Relaxed structures: Cd4S3Te

In Cd4S3Te, every Cd atom was replaced by Zn or Pb. Each began in the structure of Cd4S3Te, and the atoms and the lattice relaxed within its symmetry.

Cd4S3Te (Cm), relaxed in LDA (SIESTA):
{"group": "Cm", "cell": {"a": 15.523, "b": 4.222, "c": 7.255, "beta": 117.73}, "sites": [["Cd", "2a", 0.0142, 0, 0.3433], ["Cd", "2a", 0.2333, 0, 0.879], ["Cd", "2a", 0.252, 0.5, 0.4362], ["Cd", "2a", 0.4988, 0, 0.8404], ["S", "2a", 0.0519, 0, 0.7231], ["S", "2a", 0.0686, 0.5, 0.236], ["S", "2a", 0.313, 0, 0.6475], ["Te", "2a", 0.3142, 0.5, 0.1405]]}

Zn4S3Te (Cm), relaxed in PBEsol (GPAW):
{"group": "Cm", "cell": {"a": 14.509, "b": 3.917, "c": 6.754, "beta": 117.73}, "sites": [["S", "2a", 0.0549, 0, 0.7243], ["S", "2a", 0.068, 0.5, 0.2353], ["S", "2a", 0.3128, 0, 0.6479], ["Te", "2a", 0.3137, 0.5, 0.1429], ["Zn", "2a", 0.0133, 0, 0.3428], ["Zn", "2a", 0.2349, 0, 0.8796], ["Zn", "2a", 0.2497, 0.5, 0.4362], ["Zn", "2a", 0.4986, 0, 0.8371]]}

Zn4S3Te (Cm), relaxed in LDA (SIESTA):
{"group": "Cm", "cell": {"a": 14.464, "b": 3.911, "c": 6.729, "beta": 117.71}, "sites": [["S", "2a", 0.1873, 0.5, 0.3538], ["S", "2a", 0.4316, 0, 0.763], ["S", "2a", 0.4459, 0.5, 0.2744], ["Te", "2a", 0.1859, 0, 0.859], ["Zn", "2a", 0.0017, 0.5, 0.1614], ["Zn", "2a", 0.25, 0, 0.5645], ["Zn", "2a", 0.2662, 0.5, 0.1239], ["Zn", "2a", 0.4854, 0.5, 0.6541]]}

Pb4S3Te (Cm), unstable to distortion according to a learned potential, relaxed in PBEsol (GPAW):
{"group": "Cm", "cell": {"a": 15.603, "b": 4.467, "c": 9.798, "beta": 128.63}, "sites": [["Pb", "2a", 0.0205, 0.5, 0.8576], ["Pb", "2a", 0.0398, 0, 0.3751], ["Pb", "2a", 0.2685, 0, 0.9116], ["Pb", "2a", 0.2738, 0.5, 0.4453], ["S", "2a", 0.0352, 0, 0.6988], ["S", "2a", 0.0387, 0.5, 0.2015], ["S", "2a", 0.2847, 0, 0.6218], ["Te", "2a", 0.2847, 0.5, 0.1342]]}
